Crystal record: Mg2ZnSn3O6 (Cm)

This crystal was modelled from Mg2CdSn3O6 (Cm; itself made from SnO by substitution) by replacing Cd by Zn.

The geometry is from HSE06 (VASP, 520 eV cutoff) under symmetry constraints. Single-point runs followed with revTPSS (VASP). Values from r2SCAN (VASP) and the machine-learned potential MACE-MPA-0 follow a separate relaxation.

Computing times, on virtual CPUs of a shared Intel Xeon server
Method | k-points | One run
HSE06 (VASP) | 3×3×3 | 14 min on 16 CPUs
r2SCAN (VASP) | 5×5×5 | 4.9 min on 8 CPUs
revTPSS (VASP) | 5×5×5 | 14 min on 2 CPUs
MACE-MPA-0 | n/a | under 1 s on 1 CPU
One run is the wall time to compute the 12-atom cell from scratch, at fixed geometry with those k-points, plus any analysis of its bands, orbitals and charges, which differs between methods. Semilocal runs correct the energies, forces and stresses of HSE06 (VASP) for a coarse k-mesh, and a single run's time leaves them out.

The HSE06 k-mesh is coarse, which can put its gap about 0.05 eV off.

The crystal is monoclinic, Cm (No. 8), with a = 14.156 Å, b = 5.382 Å, c = 5.305 Å, β = 100.1°. Its sites are O 4b (0.2526, 0.250, 0.991), 4b (0.4170, 0.249, 0.331), 4b (0.0871, 0.250, 0.650); Mg 2a (0.5252, 0, 0.390), 2a (0.8602, 0, 0.066); Zn 2a (0.2012, 0, 0.695); Sn 2a (0.6328, 0, 0.963), 2a (0.2976, 0, 0.299), 2a (0.9695, 0, 0.643). Mg has 4 O at 2.01 to 2.02 Å; Zn has 4 O at 2.08 to 2.10 Å; Sn has 4 O at 2.13 to 2.17 Å.

At 0 K, MACE-MPA-0 finds no imaginary vibration in a supercell of 24 atoms.

Property | Method and value
Band gap (eV) | HSE06 gives 2.69, r2SCAN gives 2.15, revTPSS gives 1.74
Formation energy (eV/atom) | HSE06 gives −1.718, r2SCAN gives −1.849, MACE-MPA-0 gives −1.786
Volume per atom (Å³) | HSE06 gives 16.58, r2SCAN gives 16.55, MACE-MPA-0 gives 17.14
Bulk modulus (GPa) | MACE-MPA-0 gives 76
Harmonic-mean electron mass (m_e) | HSE06 gives 0.295, r2SCAN gives 0.301
Harmonic-mean hole mass (m_e) | HSE06 gives 0.79, r2SCAN gives 0.81

In HSE06 the gap is indirect.